Relaxed structures: NaMgSb

Superlattices of NaMgSb and NaMgAs were built with (001) interfaces. Each has n planes of Sb and then n of As, and n was varied. Each stands free: its atoms and lattice relaxed, so the two kinds of layer share one in-plane lattice. The two pure crystals are given unstrained, in the same structure.

NaMgSb (P4/nmm), relaxed in BEEF-vdW (VASP):
{"group": "P4/nmm", "origin": 2, "cell": {"a": 4.668, "c": 7.696}, "sites": [["Mg", "2a", 0.25, 0.75, 0], ["Na", "2c", 0.25, 0.25, 0.6456], ["Sb", "2c", 0.25, 0.25, 0.2292]]}

NaMgSb (P4/nmm), relaxed in r2SCAN+rVV10 (VASP):
{"group": "P4/nmm", "origin": 2, "cell": {"a": 4.614, "c": 7.612}, "sites": [["Mg", "2a", 0.25, 0.75, 0], ["Na", "2c", 0.25, 0.25, 0.6438], ["Sb", "2c", 0.25, 0.25, 0.2274]]}

NaMgSb (P4/nmm), relaxed in CAM-B3LYP (VASP):
{"group": "P4/nmm", "origin": 2, "cell": {"a": 4.631, "c": 7.521}, "sites": [["Mg", "2a", 0.25, 0.75, 0], ["Na", "2c", 0.25, 0.25, 0.6373], ["Sb", "2c", 0.25, 0.25, 0.2246]]}

NaMgSb (P4/nmm), relaxed in HSE06 (VASP):
{"group": "P4/nmm", "origin": 2, "cell": {"a": 4.63, "c": 7.644}, "sites": [["Mg", "2a", 0.25, 0.75, 0], ["Na", "2c", 0.25, 0.25, 0.642], ["Sb", "2c", 0.25, 0.25, 0.2258]]}

Na2Mg2SbAs (P4mm), 1 + 1 superlattice, relaxed in r2SCAN (VASP):
{"group": "P4mm", "cell": {"a": 4.519, "c": 7.373}, "sites": [["As", "1b", 0.5, 0.5, 0.7841], ["Mg", "2c", 0, 0.5, 0.9882], ["Na", "1a", 0, 0, 0.6449], ["Na", "1b", 0.5, 0.5, 0.3699], ["Sb", "1a", 0, 0, 0.2248]]}

Na2Mg2SbAs (P4mm), 1 + 1 superlattice, relaxed in PBEsol (VASP):
{"group": "P4mm", "cell": {"a": 4.498, "c": 7.379}, "sites": [["As", "1b", 0.5, 0.5, 0.7821], ["Mg", "2c", 0, 0.5, 0.9885], ["Na", "1a", 0, 0, 0.6443], ["Na", "1b", 0.5, 0.5, 0.3697], ["Sb", "1a", 0, 0, 0.2268]]}

Na2Mg2SbAs (P4mm), 1 + 1 superlattice, relaxed in BEEF-vdW (VASP):
{"group": "P4mm", "cell": {"a": 4.544, "c": 7.473}, "sites": [["As", "1b", 0.5, 0.5, 0.7805], ["Mg", "2c", 0, 0.5, 0.9883], ["Na", "1a", 0, 0, 0.6459], ["Na", "1b", 0.5, 0.5, 0.3696], ["Sb", "1a", 0, 0, 0.2274]]}

Na2Mg2SbAs (P4mm), 1 + 1 superlattice, relaxed in r2SCAN+rVV10 (VASP):
{"group": "P4mm", "cell": {"a": 4.495, "c": 7.346}, "sites": [["As", "1b", 0.5, 0.5, 0.7805], ["Mg", "2c", 0, 0.5, 0.9866], ["Na", "1a", 0, 0, 0.6481], ["Na", "1b", 0.5, 0.5, 0.3737], ["Sb", "1a", 0, 0, 0.2246]]}

Na2Mg2SbAs (P4mm), 1 + 1 superlattice, relaxed in CAM-B3LYP (VASP):
{"group": "P4mm", "cell": {"a": 4.509, "c": 7.261}, "sites": [["As", "1b", 0.5, 0.5, 0.7847], ["Mg", "2c", 0, 0.5, 0.9885], ["Na", "1a", 0, 0, 0.641], ["Na", "1b", 0.5, 0.5, 0.373], ["Sb", "1a", 0, 0, 0.2243]]}

Na2Mg2SbAs (P4mm), 1 + 1 superlattice, relaxed in HSE06 (VASP):
{"group": "P4mm", "cell": {"a": 4.509, "c": 7.398}, "sites": [["As", "1b", 0.5, 0.5, 0.784], ["Mg", "2c", 0, 0.5, 0.9886], ["Na", "1a", 0, 0, 0.6434], ["Na", "1b", 0.5, 0.5, 0.3703], ["Sb", "1a", 0, 0, 0.2251]]}

Na2Mg2SbAs (P4/nmm), 2 + 2 superlattice, relaxed in PBEsol (VASP):
{"group": "P4/nmm", "origin": 2, "cell": {"a": 4.506, "c": 14.71}, "sites": [["As", "2c", 0.25, 0.25, 0.6018], ["Mg", "2a", 0.25, 0.75, 0], ["Mg", "2b", 0.25, 0.75, 0.5], ["Na", "2c", 0.25, 0.25, 0.3304], ["Na", "2c", 0.25, 0.25, 0.8071], ["Sb", "2c", 0.25, 0.25, 0.12]]}

Na2Mg2SbAs (P4/nmm), 2 + 2 superlattice, relaxed in BEEF-vdW (VASP):
{"group": "P4/nmm", "origin": 2, "cell": {"a": 4.554, "c": 14.87}, "sites": [["As", "2c", 0.25, 0.25, 0.6023], ["Mg", "2a", 0.25, 0.75, 0], ["Mg", "2b", 0.25, 0.75, 0.5], ["Na", "2c", 0.25, 0.25, 0.3318], ["Na", "2c", 0.25, 0.25, 0.8071], ["Sb", "2c", 0.25, 0.25, 0.1208]]}

Na2Mg2SbAs (P4/nmm), 2 + 2 superlattice, relaxed in r2SCAN+rVV10 (VASP):
{"group": "P4/nmm", "origin": 2, "cell": {"a": 4.502, "c": 14.671}, "sites": [["As", "2c", 0.25, 0.25, 0.6011], ["Mg", "2a", 0.25, 0.75, 0], ["Mg", "2b", 0.25, 0.75, 0.5], ["Na", "2c", 0.25, 0.25, 0.3311], ["Na", "2c", 0.25, 0.25, 0.8064], ["Sb", "2c", 0.25, 0.25, 0.1201]]}

Na2Mg2SbAs (P4/nmm), 2 + 2 superlattice, relaxed in CAM-B3LYP (VASP):
{"group": "P4/nmm", "origin": 2, "cell": {"a": 4.519, "c": 14.445}, "sites": [["As", "2c", 0.25, 0.25, 0.6], ["Mg", "2a", 0.25, 0.75, 0], ["Mg", "2b", 0.25, 0.75, 0.5], ["Na", "2c", 0.25, 0.25, 0.3295], ["Na", "2c", 0.25, 0.25, 0.8042], ["Sb", "2c", 0.25, 0.25, 0.1191]]}

Na2Mg2SbAs (P4/nmm), 2 + 2 superlattice, relaxed in HSE06 (VASP):
{"group": "P4/nmm", "origin": 2, "cell": {"a": 4.517, "c": 14.751}, "sites": [["As", "2c", 0.25, 0.25, 0.6007], ["Mg", "2a", 0.25, 0.75, 0], ["Mg", "2b", 0.25, 0.75, 0.5], ["Na", "2c", 0.25, 0.25, 0.3304], ["Na", "2c", 0.25, 0.25, 0.8063], ["Sb", "2c", 0.25, 0.25, 0.1192]]}

NaMgAs (P4/nmm), relaxed in r2SCAN (VASP):
{"group": "P4/nmm", "origin": 2, "cell": {"a": 4.388, "c": 7.093}, "sites": [["As", "2c", 0.25, 0.25, 0.2159], ["Mg", "2a", 0.25, 0.75, 0], ["Na", "2c", 0.25, 0.25, 0.6339]]}

NaMgAs (P4/nmm), relaxed in BEEF-vdW (VASP):
{"group": "P4/nmm", "origin": 2, "cell": {"a": 4.417, "c": 7.189}, "sites": [["As", "2c", 0.25, 0.25, 0.2192], ["Mg", "2a", 0.25, 0.75, 0], ["Na", "2c", 0.25, 0.25, 0.637]]}

NaMgAs (P4/nmm), relaxed in r2SCAN+rVV10 (VASP):
{"group": "P4/nmm", "origin": 2, "cell": {"a": 4.381, "c": 7.071}, "sites": [["As", "2c", 0.25, 0.25, 0.2166], ["Mg", "2a", 0.25, 0.75, 0], ["Na", "2c", 0.25, 0.25, 0.6311]]}

NaMgAs (P4/nmm), relaxed in CAM-B3LYP (VASP):
{"group": "P4/nmm", "origin": 2, "cell": {"a": 4.382, "c": 6.984}, "sites": [["As", "2c", 0.25, 0.25, 0.2153], ["Mg", "2a", 0.25, 0.75, 0], ["Na", "2c", 0.25, 0.25, 0.6301]]}

NaMgAs (P4/nmm), relaxed in HSE06 (VASP):
{"group": "P4/nmm", "origin": 2, "cell": {"a": 4.387, "c": 7.119}, "sites": [["As", "2c", 0.25, 0.25, 0.216], ["Mg", "2a", 0.25, 0.75, 0], ["Na", "2c", 0.25, 0.25, 0.6329]]}
